Relaxed structures: BaCaZn2Sn2

In BaCaZn2Sn2, a fraction x of the Ba atoms was replaced by Sr. Every composition used one cell of 12 atoms with 2 of these sites, and the atoms and the lattice relaxed.

BaCaZn2Sn2 (C2/m), relaxed in PBEsol (VASP):
{"group": "C2/m", "cell": {"a": 8.082, "b": 4.685, "c": 8.328, "beta": 90.09}, "sites": [["Ba", "2a", 0, 0, 0], ["Ca", "2c", 0, 0, 0.5], ["Sn", "4i", 0.1666, 0.5, 0.2779], ["Zn", "4i", 0.167, 0.5, 0.6813]]}

BaCaZn2Sn2 (C2/m), relaxed in vdW-DF3-opt1 (Quantum ESPRESSO):
{"group": "C2/m", "cell": {"a": 8.012, "b": 4.645, "c": 8.472, "beta": 90.09}, "sites": [["Ba", "2a", 0, 0, 0], ["Ca", "2c", 0, 0, 0.5], ["Sn", "4i", 0.1666, 0.5, 0.2753], ["Zn", "4i", 0.167, 0.5, 0.6851]]}

BaCaZn2Sn2 (C2/m), relaxed in r2SCAN (VASP) (doubtful: it relaxed to a cell whose proportions differ from the given one's by over 8%):
{"group": "C2/m", "cell": {"a": 8.03, "b": 4.641, "c": 9.004, "beta": 90.03}, "sites": [["Ba", "2a", 0, 0, 0], ["Ca", "2c", 0, 0, 0.5], ["Sn", "4i", 0.1669, 0.5, 0.2717], ["Zn", "4i", 0.1662, 0.5, 0.7027]]}

BaSrCa2Zn4Sn4 (C2/m), relaxed in vdW-DF3-opt1 (Quantum ESPRESSO):
{"group": "C2/m", "cell": {"a": 18.701, "b": 4.603, "c": 7.934, "beta": 114.95}, "sites": [["Ba", "2d", 0, 0.5, 0.5], ["Ca", "4i", 0.2495, 0.5, 0.753], ["Sn", "4i", 0.133, 0.5, 0.9702], ["Sn", "4i", 0.1345, 0, 0.4646], ["Sr", "2a", 0, 0, 0], ["Zn", "4i", 0.1482, 0, 0.8154], ["Zn", "4i", 0.1555, 0.5, 0.3231]]}

SrCaZn2Sn2 (C2/m), relaxed in PBEsol (VASP) (doubtful):
{"group": "C2/m", "cell": {"a": 7.946, "b": 4.611, "c": 8.233, "beta": 90.08}, "sites": [["Ca", "2c", 0, 0, 0.5], ["Sn", "4i", 0.1667, 0.5, 0.2631], ["Sr", "2a", 0, 0, 0], ["Zn", "4i", 0.167, 0.5, 0.7085]]}

SrCaZn2Sn2 (C2/m), relaxed in vdW-DF3-opt1 (Quantum ESPRESSO):
{"group": "C2/m", "cell": {"a": 7.87, "b": 4.553, "c": 8.453, "beta": 90.04}, "sites": [["Ca", "2c", 0, 0, 0.5], ["Sn", "4i", 0.1666, 0.5, 0.2602], ["Sr", "2a", 0, 0, 0], ["Zn", "4i", 0.1666, 0.5, 0.7111]]}
